SrVSi3O9 (P-6c2)

The starting structure is that of BaTiSi3O9 (P-6c2), with Ti replaced by V, and Ba replaced by Sr.

VASP relaxed the atoms and the lattice in PBE+U, with PBE PAW potentials (O, Si, V_pv, Sr_sv), a 520 eV cutoff, Gaussian smearing of 0.05 eV, U = 3.25 eV on V d and 4×4×2 k-points along the computed cell's own vectors. r2SCAN was run once at that geometry, with no U, from the same starting spins. The spins are collinear and spin–orbit coupling is left out, so no moment has an orbital part. An atom's moment is the part within a sphere round it, so the atoms' moments needn't add up to the cell's. In a test, such moments on V to Ni lay typically 0.2 to 0.4 μB from measured ordered moments. In a test, a search of spin orders like the one below ended with antiparallel spins for three in four known antiferromagnets, and with parallel ones for seven in eight ferromagnets.

Computing times, on virtual CPUs of a shared server
Method | k-points | Work | Runs | Total CPU time
PBE+U (VASP) | 4×4×2 | 1 cell of 28 atoms, relaxed | 5 | 58 min
r2SCAN (VASP) | 4×4×2 | 1 cell of 28 atoms, fixed geometry | 1 | 34 min
A total includes any relaxation, mostly from another method's geometry, and further runs for band edges, spin states, other properties or references, whose cells and meshes can differ.

The PBE+U formation energy is against the pure elements, each relaxed by the same method but with no U on V. It includes the fitted corrections of Wang et al. (2021) that the Materials Project uses: −0.687 eV for each O and −1.700 eV for each V. In a test on known compounds, such values lay typically 0.05 eV per atom from measured enthalpies, and over 0.18 in one case of ten. It doesn't show whether the crystal is stable against other compounds.

The crystal is hexagonal (P-6c2). Its 28-atom cell in JSON:
{"lattice_angstrom": [[6.574, 0.0, 0.0], [-3.287, 5.6933, 0.0], [0.0, 0.0, 9.8267]], "species": ["O", "O", "O", "O", "O", "O", "O", "O", "O", "O", "O", "O", "O", "O", "O", "O", "O", "O", "Si", "Si", "Si", "Si", "Si", "Si", "V", "V", "Sr", "Sr"], "fractional": [[0.4085, 0.3125, 0.6102], [0.6875, 0.5915, 0.3898], [0.904, 0.5915, 0.6102], [0.6875, 0.096, 0.8898], [0.904, 0.5915, 0.8898], [0.4085, 0.3125, 0.8898], [0.904, 0.3125, 0.1102], [0.4085, 0.096, 0.1102], [0.591, 0.8679, 0.25], [0.2768, 0.409, 0.25], [0.1321, 0.7232, 0.25], [0.1321, 0.409, 0.75], [0.904, 0.3125, 0.3898], [0.591, 0.7232, 0.75], [0.2768, 0.8679, 0.75], [0.4085, 0.096, 0.3898], [0.6875, 0.5915, 0.1102], [0.6875, 0.096, 0.6102], [0.5599, 0.602, 0.25], [0.5599, 0.9579, 0.75], [0.0421, 0.602, 0.75], [0.0421, 0.4401, 0.25], [0.398, 0.9579, 0.25], [0.398, 0.4401, 0.75], [0.6667, 0.3333, 0.5], [0.6667, 0.3333, 0.0], [0.0, 0.0, 0.5], [0.0, 0.0, 0.0]]}

Spin moments in μB, in the same order of atoms:
PBE+U: −0.01 −0.01 −0.01 0.01 0.01 0.01 0.01 0.01 0.00 0.00 0.00 0.00 −0.01 0.00 0.00 −0.01 0.01 −0.01 0.00 0.00 0.00 0.00 0.00 0.00 1.01 −1.01 0.00 0.00
r2SCAN: −0.01 −0.01 −0.01 0.01 0.01 0.01 0.01 0.01 0.00 0.00 0.00 0.00 −0.01 0.00 0.00 −0.01 0.01 −0.01 0.00 0.00 0.00 0.00 0.00 0.00 0.99 −0.99 0.00 0.00

Net spin moment of the 28-atom cell: PBE+U gives 0.00 μB, r2SCAN gives 0.00 μB
Formation energy: PBE+U gives −3.143 eV/atom
Volume: PBE+U gives 13.14 Å³ per atom

In PBE+U the state given has antiparallel spins that cancel, and a gap at the computed k-points. Its spins started with sizes of 3 μB on V. The crystal was first relaxed from a start with parallel spins, and one other pattern of signs was then tried at that geometry. That lay 3 meV per atom of V below the first state, so it was relaxed in its turn and is the one given. The first had parallel spins, with a net moment of 2.00 μB for this cell. So small a difference leaves the true order open. The relaxation kept the symmetry of the atoms and their starting spins. Any distortions of under 0.02 Å were then averaged out.